Relaxed structures: Hg2Zn2S3Te

In Hg2Zn2S3Te, one Zn atom in 8 (site 2 of 4) was replaced by Al or Ga. All runs used one cell of 32 atoms, in which the atoms and the lattice relaxed.

Hg2Zn2S3Te (Pm), relaxed in r2SCAN+SOC (our DFT code):
{"group": "Pm", "cell": {"a": 7.101, "b": 4.089, "c": 13.59, "beta": 90.04}, "sites": [["Hg", "1a", 0.0231, 0, 0.5147], ["Hg", "1b", 0.1755, 0.5, 0.7559], ["Hg", "1b", 0.4946, 0.5, 0.5129], ["Hg", "1b", 0.497, 0.5, 0.0024], ["S", "1a", 0.3415, 0, 0.4298], ["S", "1a", 0.6771, 0, 0.9286], ["S", "1a", 0.9849, 0, 0.6975], ["S", "1b", 0.1501, 0.5, 0.9419], ["S", "1b", 0.4866, 0.5, 0.1936], ["S", "1b", 0.5188, 0.5, 0.7003], ["Te", "1a", 0.0014, 0, 0.1752], ["Te", "1b", 0.8362, 0.5, 0.4229], ["Zn", "1a", 0.3462, 0, 0.2561], ["Zn", "1a", 0.6685, 0, 0.7541], ["Zn", "1a", 0.9941, 0, 0.9826], ["Zn", "1b", 0.8045, 0.5, 0.2316]]}

Hg2Zn2S3Te (Pm), relaxed in LDA (CP2K):
{"group": "Pm", "cell": {"a": 7.006, "b": 4.03, "c": 13.399, "beta": 90.03}, "sites": [["Hg", "1a", 0.0268, 0, 0.5136], ["Hg", "1b", 0.173, 0.5, 0.7561], ["Hg", "1b", 0.4924, 0.5, 0.5148], ["Hg", "1b", 0.4978, 0.5, 0.002], ["S", "1a", 0.3443, 0, 0.4293], ["S", "1a", 0.6786, 0, 0.9285], ["S", "1a", 0.9836, 0, 0.6969], ["S", "1b", 0.1501, 0.5, 0.9427], ["S", "1b", 0.4854, 0.5, 0.1935], ["S", "1b", 0.5187, 0.5, 0.7016], ["Te", "1a", 0.0017, 0, 0.1753], ["Te", "1b", 0.8346, 0.5, 0.4224], ["Zn", "1a", 0.3467, 0, 0.2554], ["Zn", "1a", 0.668, 0, 0.7539], ["Zn", "1a", 0.9949, 0, 0.9827], ["Zn", "1b", 0.8035, 0.5, 0.2314]]}

Al substituting for Zn (site 2 of 4) in Hg2Zn2S3Te (Pm), 1 in 8, relaxed in r2SCAN (our DFT code):
32
Lattice="0 8.2041 0 -7.1712 4.1021 0.0267 -0.0509 -4.1021 13.6359" pbc="T T T"
Hg -3.585 6.205 0.083
Hg -3.585 10.203 0.083
Te -7.179 4.102 2.421
Te -0.036 4.102 2.376
S -3.716 2.05 2.696
S -3.716 6.154 2.696
Zn -1.444 2.027 3.182
Zn -1.444 6.177 3.182
Zn -4.707 4.102 3.545
Zn -4.684 8.204 3.526
Te -1.213 2.088 5.773
Te -1.213 6.116 5.773
S -4.738 4.102 5.89
S -4.773 8.204 5.876
Hg -3.651 2.031 7.01
Hg -7.039 4.102 6.953
Hg -3.651 6.173 7.01
Hg -7.012 8.204 7.104
S -0.145 0 9.456
S -3.449 2.044 9.581
S -0.13 4.102 9.567
S -3.449 6.161 9.581
Hg -5.916 2.085 10.238
Hg -5.916 6.119 10.238
Zn -2.357 0 10.266
Zn -2.392 4.102 10.269
S -2.355 4.102 12.64
S -2.273 0 12.668
S -6.205 2.123 12.866
S -6.205 6.081 12.866
Al -0.1 0 13.375
Zn -0.156 4.102 13.417

Al substituting for Zn (site 2 of 4) in Hg2Zn2S3Te (Pm), 1 in 8, relaxed in PBEsol (our DFT code):
32
Lattice="0 8.1565 0 -7.1077 4.0783 0.0148 -0.0285 -4.0783 13.5034" pbc="T T T"
Hg -3.546 6.168 0.069
Hg -3.546 10.145 0.069
Te -7.102 4.078 2.392
Te -0.019 4.078 2.366
S -3.682 2.042 2.65
S -3.682 6.115 2.65
Zn -1.427 2.013 3.143
Zn -1.427 6.144 3.143
Zn -4.654 4.078 3.508
Zn -4.627 8.157 3.481
Te -1.192 2.113 5.715
Te -1.192 6.044 5.715
S -4.731 4.078 5.842
S -4.648 8.157 5.82
Hg -3.616 2.062 6.946
Hg -7.043 4.078 6.873
Hg -3.616 6.094 6.946
Hg -6.858 8.157 7.006
S -0.13 0 9.372
S -3.417 2.034 9.484
S -0.111 4.078 9.457
S -3.417 6.123 9.484
Hg -5.869 2.068 10.136
Hg -5.869 6.089 10.136
Zn -2.337 0 10.157
Zn -2.364 4.078 10.156
S -2.318 4.078 12.521
S -2.261 0 12.553
S -6.104 2.093 12.735
S -6.104 6.064 12.735
Al -0.071 0 13.242
Zn -0.123 4.078 13.284

Al substituting for Zn (site 2 of 4) in Hg2Zn2S3Te (Pm), 1 in 8, relaxed in LDA (CP2K):
32
Lattice="0 8.0895 0 -7.05 4.0447 0.0186 -0.0357 -4.0447 13.4002" pbc="T T T"
Hg -3.521 6.112 0.065
Hg -3.521 10.067 0.065
Te -0.019 4.045 2.347
Te -7.046 4.045 2.376
S -3.65 2.026 2.63
S -3.65 6.064 2.63
Zn -1.414 1.997 3.128
Zn -1.414 6.093 3.128
Zn -4.59 8.089 3.441
Zn -4.616 4.045 3.467
Te -1.198 2.101 5.68
Te -1.198 5.988 5.68
S -4.7 4.045 5.785
S -4.592 8.089 5.762
Hg -6.985 4.045 6.825
Hg -3.615 2.052 6.91
Hg -3.615 6.037 6.91
Hg -6.778 8.089 6.948
S -0.137 0 9.3
S -3.388 2.017 9.423
S -0.119 4.045 9.38
S -3.388 6.072 9.423
Zn -2.324 0 10.08
Hg -5.829 2.048 10.065
Zn -2.349 4.045 10.08
Hg -5.829 6.041 10.065
S -2.301 4.045 12.425
S -2.248 0 12.455
S -6.063 2.07 12.642
S -6.063 6.02 12.642
Al -0.075 0 13.147
Zn -0.122 4.045 13.181

Ga substituting for Zn (site 2 of 4) in Hg2Zn2S3Te (Pm), 1 in 8, relaxed in r2SCAN (our DFT code):
32
Lattice="0 8.2111 0 -7.1802 4.1056 0.0178 -0.034 -4.1056 13.6176" pbc="T T T"
Hg -3.601 6.195 0.052
Hg -3.601 10.227 0.052
Te -7.183 4.106 2.407
Te -0.032 4.106 2.403
S -3.716 2.051 2.675
S -3.716 6.16 2.675
Zn -1.448 2.02 3.172
Zn -1.448 6.191 3.172
Zn -4.709 4.106 3.528
Zn -4.672 8.211 3.515
Te -1.205 2.094 5.763
Te -1.205 6.118 5.763
S -4.75 4.106 5.874
S -4.752 8.211 5.865
Hg -7.057 4.106 6.946
Hg -3.645 2.048 6.997
Hg -3.645 6.163 6.997
Hg -6.995 8.211 7.073
S -0.139 0 9.457
S -0.125 4.106 9.544
S -3.445 2.047 9.566
S -3.445 6.164 9.566
Hg -5.919 2.083 10.217
Hg -5.919 6.128 10.217
Zn -2.359 0 10.251
Zn -2.385 4.106 10.262
S -2.336 4.106 12.635
S -2.285 0 12.658
S -6.169 2.099 12.839
S -6.169 6.112 12.839
Ga -0.078 0 13.394
Zn -0.124 4.106 13.39

Ga substituting for Zn (site 2 of 4) in Hg2Zn2S3Te (Pm), 1 in 8, relaxed in PBEsol (our DFT code):
32
Lattice="0 8.1634 0 -7.1164 4.0817 0.006 -0.0117 -4.0817 13.4854" pbc="T T T"
Hg -3.561 6.156 0.039
Hg -3.561 10.17 0.039
Te -7.105 4.082 2.377
Te -0.019 4.082 2.396
S -3.684 2.041 2.63
S -3.684 6.123 2.63
Zn -1.433 2.006 3.131
Zn -1.433 6.158 3.131
Zn -4.655 4.082 3.49
Zn -4.621 8.163 3.472
Te -1.183 2.105 5.703
Te -1.183 6.059 5.703
S -4.715 4.082 5.825
S -4.651 8.163 5.813
Hg -3.608 2.059 6.934
Hg -7.025 4.082 6.855
Hg -3.608 6.104 6.934
Hg -6.875 8.163 6.981
S -0.122 0 9.362
S -0.105 4.082 9.44
S -3.414 2.037 9.47
S -3.414 6.126 9.47
Zn -2.337 0 10.142
Hg -5.873 2.069 10.117
Hg -5.873 6.094 10.117
Zn -2.357 4.082 10.151
S -2.271 0 12.54
S -2.299 4.082 12.518
S -6.07 2.068 12.706
S -6.07 6.096 12.706
Ga -0.047 0 13.261
Zn -0.089 4.082 13.255

Ga substituting for Zn (site 2 of 4) in Hg2Zn2S3Te (Pm), 1 in 8, relaxed in r2SCAN+SOC (our DFT code):
32
Lattice="0 8.2025 0 -7.1651 4.1013 0.0143 -0.0273 -4.1013 13.5855" pbc="T T T"
Hg -3.592 6.187 0.048
Hg -3.592 10.218 0.048
Te -7.16 4.101 2.399
Te -0.024 4.101 2.398
S -3.703 2.048 2.662
S -3.703 6.154 2.662
Zn -1.44 2.018 3.165
Zn -1.44 6.185 3.165
Zn -4.691 4.101 3.52
Zn -4.657 8.203 3.508
Te -1.2 2.084 5.758
Te -1.2 6.118 5.758
S -4.729 4.101 5.867
S -4.743 8.203 5.86
Hg -7.03 4.101 6.928
Hg -3.639 2.042 6.982
Hg -3.639 6.16 6.982
Hg -6.99 8.203 7.048
S -0.131 0 9.434
S -3.444 2.046 9.539
S -0.118 4.101 9.517
S -3.444 6.157 9.539
Zn -2.356 0 10.221
Hg -5.91 2.079 10.187
Zn -2.381 4.101 10.235
Hg -5.91 6.123 10.187
S -2.282 0 12.631
S -2.33 4.101 12.61
S -6.14 2.094 12.8
S -6.14 6.109 12.8
Ga -0.068 0 13.357
Zn -0.112 4.101 13.354

Ga substituting for Zn (site 2 of 4) in Hg2Zn2S3Te (Pm), 1 in 8, relaxed in LDA (CP2K):
32
Lattice="0 8.098 0 -7.0603 4.049 0.0092 -0.0178 -4.049 13.3816" pbc="T T T"
Hg -3.533 6.104 0.038
Hg -3.533 10.092 0.038
Te -7.05 4.049 2.36
Te -0.017 4.049 2.377
S -3.652 2.024 2.611
S -3.652 6.074 2.611
Zn -1.418 1.992 3.114
Zn -1.418 6.106 3.114
Zn -4.619 4.049 3.447
Zn -4.585 8.098 3.434
Te -1.193 2.072 5.668
Te -1.193 6.026 5.668
S -4.66 4.049 5.767
S -4.625 8.098 5.758
Hg -6.932 4.049 6.814
Hg -3.608 2.033 6.898
Hg -3.608 6.065 6.898
Hg -6.836 8.098 6.914
S -0.128 0 9.294
S -3.387 2.021 9.409
S -0.115 4.049 9.361
S -3.387 6.077 9.409
Hg -5.834 2.046 10.045
Hg -5.834 6.052 10.045
Zn -2.325 0 10.065
Zn -2.345 4.049 10.075
S -2.261 0 12.44
S -2.28 4.049 12.421
S -6.024 2.041 12.612
S -6.024 6.057 12.612
Ga -0.048 0 13.155
Zn -0.085 4.049 13.151
